Relaxed structures: BaO6Br2

In BaO6Br2, every Ba atom was replaced by Ca or Sr. Each began in the structure of BaO6Br2, and the atoms and the lattice relaxed within its symmetry.

BaO6Br2 (C2/c), relaxed in r2SCAN (our DFT code):
{"group": "C2/c", "cell": {"a": 12.353, "b": 7.993, "c": 8.58, "beta": 129.47}, "sites": [["Ba", "4e", 0, 0.1473, 0.75], ["Br", "8f", 0.1908, 0.4865, 0.1862], ["O", "8f", 0.0976, 0.3396, 0.587], ["O", "8f", 0.1435, 0.0521, 0.1506], ["O", "8f", 0.1893, 0.4055, 0.0057]]}

BaO6Br2 (C2/c), relaxed in PBEsol (our DFT code):
{"group": "C2/c", "cell": {"a": 12.172, "b": 8.088, "c": 8.416, "beta": 129.2}, "sites": [["Ba", "4e", 0, 0.1505, 0.75], ["Br", "8f", 0.1893, 0.4873, 0.1848], ["O", "8f", 0.0946, 0.34, 0.5805], ["O", "8f", 0.1419, 0.0514, 0.1501], ["O", "8f", 0.1888, 0.4034, 0.0017]]}

BaO6Br2 (C2/c), relaxed in PBE0 (our DFT code):
{"group": "C2/c", "cell": {"a": 12.24, "b": 8.349, "c": 8.422, "beta": 128.33}, "sites": [["Ba", "4e", 0, 0.1577, 0.75], ["Br", "8f", 0.1918, 0.4827, 0.1948], ["O", "8f", 0.1043, 0.3503, 0.5946], ["O", "8f", 0.1435, 0.038, 0.1446], ["O", "8f", 0.1898, 0.3992, 0.0153]]}

BaO6Br2 (C2/c), relaxed in AM05 (SIESTA):
{"group": "C2/c", "cell": {"a": 12.241, "b": 7.76, "c": 8.536, "beta": 130.3}, "sites": [["Ba", "4e", 0, 0.1346, 0.75], ["Br", "8f", 0.1841, 0.4914, 0.1721], ["O", "8f", 0.0805, 0.3291, 0.5616], ["O", "8f", 0.1443, 0.0692, 0.1592], ["O", "8f", 0.1876, 0.4064, 0.99]]}

CaO6Br2 (C2/c), relaxed in PBEsol (our DFT code):
{"group": "C2/c", "cell": {"a": 11.539, "b": 7.715, "c": 7.688, "beta": 128.52}, "sites": [["Br", "8f", 0.1902, 0.484, 0.1996], ["Ca", "4e", 0, 0.1644, 0.75], ["O", "8f", 0.0938, 0.3329, 0.5794], ["O", "8f", 0.132, 0.0472, 0.1373], ["O", "8f", 0.1829, 0.3881, 0.9963]]}

CaO6Br2 (C2/c), relaxed in AM05 (SIESTA):
{"group": "C2/c", "cell": {"a": 11.36, "b": 7.743, "c": 7.621, "beta": 128.18}, "sites": [["Br", "8f", 0.1873, 0.4854, 0.1955], ["Ca", "4e", 0, 0.1574, 0.75], ["O", "8f", 0.0864, 0.3308, 0.5648], ["O", "8f", 0.1296, 0.0515, 0.1412], ["O", "8f", 0.1862, 0.3838, 0.9934]]}

SrO6Br2 (C2/c), relaxed in PBEsol (our DFT code):
{"group": "C2/c", "cell": {"a": 11.722, "b": 7.897, "c": 8.012, "beta": 128.55}, "sites": [["Br", "8f", 0.1906, 0.4861, 0.1921], ["O", "8f", 0.0946, 0.3361, 0.5797], ["O", "8f", 0.1349, 0.0498, 0.1443], ["O", "8f", 0.1883, 0.3952, 0.0002], ["Sr", "4e", 0, 0.1558, 0.75]]}

SrO6Br2 (C2/c), relaxed in HSE06 (our DFT code):
{"group": "C2/c", "cell": {"a": 11.818, "b": 8.074, "c": 8.045, "beta": 127.9}, "sites": [["Br", "8f", 0.1925, 0.4823, 0.1998], ["O", "8f", 0.1025, 0.3449, 0.5923], ["O", "8f", 0.1375, 0.0394, 0.1403], ["O", "8f", 0.1885, 0.3926, 0.0118], ["Sr", "4e", 0, 0.1611, 0.75]]}

SrO6Br2 (C2/c), relaxed in PBE0 (our DFT code):
{"group": "C2/c", "cell": {"a": 11.809, "b": 8.06, "c": 8.041, "beta": 127.92}, "sites": [["Br", "8f", 0.1924, 0.4823, 0.1996], ["O", "8f", 0.1022, 0.3447, 0.592], ["O", "8f", 0.1376, 0.0397, 0.1405], ["O", "8f", 0.1885, 0.3927, 0.0115], ["Sr", "4e", 0, 0.1608, 0.75]]}

SrO6Br2 (C2/c), relaxed in AM05 (SIESTA):
{"group": "C2/c", "cell": {"a": 11.613, "b": 7.876, "c": 7.98, "beta": 128.66}, "sites": [["Br", "8f", 0.1875, 0.4884, 0.1866], ["O", "8f", 0.0856, 0.3326, 0.5639], ["O", "8f", 0.1334, 0.0573, 0.1481], ["O", "8f", 0.1905, 0.3926, 0.9958], ["Sr", "4e", 0, 0.1502, 0.75]]}

SrO6Br2 (C2/c), held on the lattice of BaO6Br2, relaxed in r2SCAN (our DFT code):
{"group": "C2/c", "cell": {"a": 12.352, "b": 7.995, "c": 8.579, "beta": 129.46}, "sites": [["Br", "8f", 0.1969, 0.4789, 0.2046], ["O", "8f", 0.1043, 0.3455, 0.6102], ["O", "8f", 0.1364, 0.0405, 0.1317], ["O", "8f", 0.1924, 0.4011, 0.0196], ["Sr", "4e", 0, 0.1693, 0.75]]}

SrO6Br2 (C2/c), held on the lattice of BaO6Br2, relaxed in PBEsol (our DFT code):
{"group": "C2/c", "cell": {"a": 12.172, "b": 8.089, "c": 8.416, "beta": 129.2}, "sites": [["Br", "8f", 0.1952, 0.4815, 0.2025], ["O", "8f", 0.1016, 0.3438, 0.6027], ["O", "8f", 0.1349, 0.0412, 0.1317], ["O", "8f", 0.1918, 0.3996, 0.0153], ["Sr", "4e", 0, 0.1704, 0.75]]}

SrO6Br2 (C2/c), held on the lattice of BaO6Br2, relaxed in HSE06 (our DFT code):
{"group": "C2/c", "cell": {"a": 12.247, "b": 8.366, "c": 8.424, "beta": 128.29}, "sites": [["Br", "8f", 0.1973, 0.478, 0.2133], ["O", "8f", 0.1092, 0.3544, 0.617], ["O", "8f", 0.1379, 0.0316, 0.1261], ["O", "8f", 0.1927, 0.3973, 0.0299], ["Sr", "4e", 0, 0.1781, 0.75]]}

SrO6Br2 (C2/c), held on the lattice of BaO6Br2, relaxed in PBE0 (our DFT code):
{"group": "C2/c", "cell": {"a": 12.238, "b": 8.351, "c": 8.422, "beta": 128.32}, "sites": [["Br", "8f", 0.1971, 0.4779, 0.2129], ["O", "8f", 0.1089, 0.3542, 0.6166], ["O", "8f", 0.138, 0.0318, 0.1263], ["O", "8f", 0.1927, 0.3973, 0.0295], ["Sr", "4e", 0, 0.1778, 0.75]]}

SrO6Br2 (C2/c), held on the lattice of BaO6Br2, relaxed in AM05 (SIESTA):
{"group": "C2/c", "cell": {"a": 12.241, "b": 7.76, "c": 8.535, "beta": 130.29}, "sites": [["Br", "8f", 0.1924, 0.4851, 0.1898], ["O", "8f", 0.0913, 0.3324, 0.5849], ["O", "8f", 0.1335, 0.0546, 0.1408], ["O", "8f", 0.1921, 0.4009, 0.0031], ["Sr", "4e", 0, 0.1562, 0.75]]}
